Crystal record: Lu6Zn4CdSi (Cmmm)

Lu6Zn4CdSi was built from Sc6Zn5Si (Cmmm) by replacing 20% of the Zn by Cd in an ordered pattern, then replacing Sc by Lu.

Method
The DFT code relaxed the cell in r2SCAN, with the DFT code's soft PAW datasets, plane waves to 500 eV, Gaussian smearing of 0.1 eV. A copy was also relaxed with the hybrid HSE06, PBEsol and the machine-learned potential PET-MAD-S 1.6.

Computing times, on virtual CPUs of a shared AMD EPYC server
Method | k-points | One run
r2SCAN | 8×8×5 | 84 s on 2 CPUs
PBEsol | 8×8×5 | 1.8 min on 1 CPU
r2SCAN+SOC | 8×8×5 | 1.7 min on 8 CPUs
HSE06 | 8×8×5 | 55 s on 16 CPUs
PET-MAD-S 1.6 | n/a | under 1 s on 1 CPU
One run is the wall time to compute the 12-atom cell from scratch, at fixed geometry with those k-points, plus any analysis of its bands, orbitals and charges, which differs between methods.

HSE06 tends to make a metal's bands too wide and its moments too large, so a GGA is often nearer to measurement. The density of states is a broadened average over interpolated bands, and can be 20% or more from the value at the Fermi level itself.

Structure
Orthorhombic, Cmmm (No. 65), with a = 4.893 Å, b = 14.801 Å, c = 6.975 Å
Si 2c (0, 1/2, 1/2)
Lu 4k (0, 0, 0.265), 8n (0, 0.3313, 0.253)
Cd 2b (0, 1/2, 0)
Zn 4i (0, 0.1635, 0), 4j (0, 0.1749, 1/2)

Stability
At 0 K, PBEsol finds no imaginary vibration at the zone centre.

Properties
Property | r2SCAN | HSE06 | PBEsol | PET-MAD-S 1.6
Formation energy (eV/atom) | −0.411 | −0.397 | −0.376 | −0.411
Volume per atom (Å³) | 21.04 | 21.80 | 20.48 | 21.22
Bulk modulus (GPa) | 75 | n/a | 76 | 67
Density of states within 0.4 eV of E_F (states/eV per atom) | 0.54 | 0.46 | 0.64 | n/a
Shear modulus (GPa) | 44 | n/a | 41 | 32
Debye temperature from elasticity (K) | 256 | n/a | 246 | 220
Highest phonon at Γ (cm⁻¹) | n/a | n/a | 254 | 248

It has no band gap in r2SCAN, and the states at the Fermi level are mainly Lu d. It has none in HSE06 either.